Relaxed structures: Ag2Ni2TeO6

In Ag2Ni2TeO6, every Ag atom was replaced by Li, Cu or Au. Each began in the structure of Ag2Ni2TeO6, and the atoms and the lattice relaxed within its symmetry.

Au2Ni2TeO6 (C2/m), held on the lattice of Ag2Ni2TeO6, spin-polarized, relaxed in PBEsol:
{"group": "C2/m", "cell": {"a": 5.259, "b": 9.013, "c": 5.84, "beta": 102.37}, "sites": [["Au", "4g", 0, 0.309, 0], ["Ni", "4h", 0, 0.3342, 0.5], ["O", "4i", 0.1329, 0.5, 0.3096], ["O", "8j", 0.1275, 0.1627, 0.3243], ["Te", "2c", 0, 0, 0.5]]}
